Crystal record: Ba2RuRhGe2 (P-4m2)

Ba2RuRhGe2 was derived from Sr2RuRhGe2 (P-4m2) by replacing Sr by Ba.

We optimised the atoms and lattice with plane-wave PBEsol in our DFT code, keeping the symmetry. For comparison we relaxed it with the machine-learned potential PET-OMat-S.

Computing times, on virtual CPUs of a shared AMD EPYC server
Method | k-points | One run
PBEsol (our DFT code) | 9×9×5 | 38 s on 1 CPU
r2SCAN-L (VASP) | 9×9×5 | not given
revTPSS (VASP) | 9×9×5 | not given
HSE06 (our DFT code) | 7×7×4 | 67 s on 4 CPUs
PET-OMat-S | n/a | under 1 s on 1 CPU
One run is the wall time to compute the 6-atom cell from scratch, at fixed geometry with those k-points, plus any analysis of its bands, orbitals and charges, which differs between methods.

The plasma energy is the unscreened one, from the bands' slopes on the Fermi surface, which was sampled on a fine grid of its own, and not on the k-mesh. It is not the plasmon's energy, which is shifted by transitions between bands. Among metals that have been measured, Drude fits to optical data mostly come within 10% of such values for simple and noble metals. They are up to about 40% lower for transition metals and their compounds, and lower still for strongly correlated ones. The mean over directions is a root mean square. The product ρλ of resistivity and mean free path follows from the Fermi surface alone, which was sampled on a fine grid of its own, and not on the k-mesh. It assumes one mean free path λ for all electrons, and gives neither ρ nor λ by itself. The smaller it is, the less resistivity a thin film's or wire's surfaces add. As a guide to real films it is rough: among metals that have been measured, fits to resistivity against thickness match it for some, and are larger for most, at times tenfold. The mean over directions is a harmonic one.

Property | PBEsol | PET-OMat-S
Formation energy (eV/atom) | −0.593 | −0.558
Volume per atom (Å³) | 25.49 | 27.99
Drude plasma energy (mean over directions), in eV | 2.76 | n/a
Resistivity times mean free path, ρλ (mean over directions), in 10⁻¹⁶ Ω m² | 23.1 | n/a

It has no band gap in PBEsol. It has none in HSE06 either.

At 0 K, PBEsol finds no imaginary vibration in a supercell of 108 atoms.

The crystal is tetragonal (P-4m2). Its primitive cell in extended XYZ format, in Å:
6
Lattice="4.2912 0 0 0 4.2912 0 0 0 8.3054" pbc="T T T"
Ge 0 2.146 7.089
Ge 2.146 0 1.216
Ba 0 2.146 2.547
Ba 2.146 0 5.758
Ru 0 0 0
Rh 2.146 2.146 0